Relaxed structures: TaNb3As2Sb2

The amount of W in TaNb3As2Sb2 was varied, by putting it in place of one Nb atom (next to 6 Sb) in cells of 32 and 16 atoms. In each cell the atoms and the lattice relaxed.

W substituting for Nb (next to 6 Sb) in TaNb3As2Sb2 (Pmm2), 8.33% W, relaxed in r2SCAN (VASP):
{"group": "Fmm2", "cell": {"a": 7.135, "b": 14.289, "c": 24.262}, "sites": [["As", "4a", 0, 0, 0.038], ["As", "4a", 0, 0, 0.5374], ["As", "8c", 0, 0.1253, 0.9199], ["As", "8c", 0, 0.1255, 0.4195], ["As", "8c", 0, 0.2496, 0.0378], ["Nb", "4a", 0, 0, 0.2506], ["Nb", "8b", 0.25, 0.25, 0.3832], ["Nb", "8c", 0, 0.2482, 0.2498], ["Nb", "8d", 0.25, 0, 0.8838], ["Nb", "16e", 0.2497, 0.1251, 0.5001], ["Sb", "8b", 0.25, 0.25, 0.1627], ["Sb", "8d", 0.2473, 0, 0.6638], ["Sb", "16e", 0.2463, 0.124, 0.7949], ["Ta", "8c", 0, 0.1246, 0.1164], ["Ta", "8c", 0, 0.1248, 0.6156], ["W", "4a", 0, 0, 0.7502]]}

W substituting for Nb (next to 6 Sb) in TaNb3As2Sb2 (Pmm2), 8.33% W, relaxed in PBEsol (Quantum ESPRESSO):
{"group": "Fmm2", "cell": {"a": 7.093, "b": 14.215, "c": 23.974}, "sites": [["As", "4a", 0, 0, 0.0376], ["As", "4a", 0, 0, 0.537], ["As", "8c", 0, 0.1253, 0.9196], ["As", "8c", 0, 0.1253, 0.4192], ["As", "8c", 0, 0.2496, 0.0374], ["Nb", "4a", 0, 0, 0.2507], ["Nb", "8b", 0.25, 0.25, 0.3834], ["Nb", "8c", 0, 0.2483, 0.25], ["Nb", "8d", 0.2497, 0, 0.8838], ["Nb", "16e", 0.2496, 0.125, 0.5002], ["Sb", "8b", 0.25, 0.25, 0.1627], ["Sb", "8d", 0.2475, 0, 0.6637], ["Sb", "16e", 0.2467, 0.1242, 0.7949], ["Ta", "8c", 0, 0.1246, 0.1167], ["Ta", "8c", 0, 0.1248, 0.616], ["W", "4a", 0, 0, 0.7504]]}

W substituting for Nb (next to 6 Sb) in TaNb3As2Sb2 (Pmm2), 16.7% W, relaxed in r2SCAN (VASP):
16
Lattice="-3.5618 3.5731 0 3.5618 3.5731 0 0 -3.5731 -12.0772" pbc="T T T"
Nb -1.781 1.787 -12.073
Nb 1.781 1.787 -12.073
As 0 0 -11.166
As 0 3.573 -11.159
Ta 0 -1.783 -9.26
Ta 0 1.783 -9.26
Sb -1.766 0 -8.129
Sb 1.766 0 -8.129
W 0 0 -6.052
Nb 0 3.573 -6.047
Sb -1.781 1.787 -4.967
Sb 1.781 1.787 -4.967
Nb -1.778 3.573 -2.809
Nb 1.778 3.573 -2.809
As 0 1.786 -1.943
As 0 5.36 -1.943

W substituting for Nb (next to 6 Sb) in TaNb3As2Sb2 (Pmm2), 16.7% W, relaxed in PBEsol (Quantum ESPRESSO):
16
Lattice="-3.5436 3.5531 0 3.5436 3.5531 0 0 -3.5531 -11.935" pbc="T T T"
Nb -1.772 1.777 -11.927
Nb 1.772 1.777 -11.927
As 0 0 -11.043
As 0 3.553 -11.037
Ta 0 -1.774 -9.143
Ta 0 1.774 -9.143
Sb -1.76 0 -8.037
Sb 1.76 0 -8.037
W 0 0 -5.978
Nb 0 3.553 -5.974
Sb -1.772 1.777 -4.907
Sb 1.772 1.777 -4.907
Nb -1.771 3.553 -2.775
Nb 1.771 3.553 -2.775
As 0 1.777 -1.925
As 0 5.329 -1.925
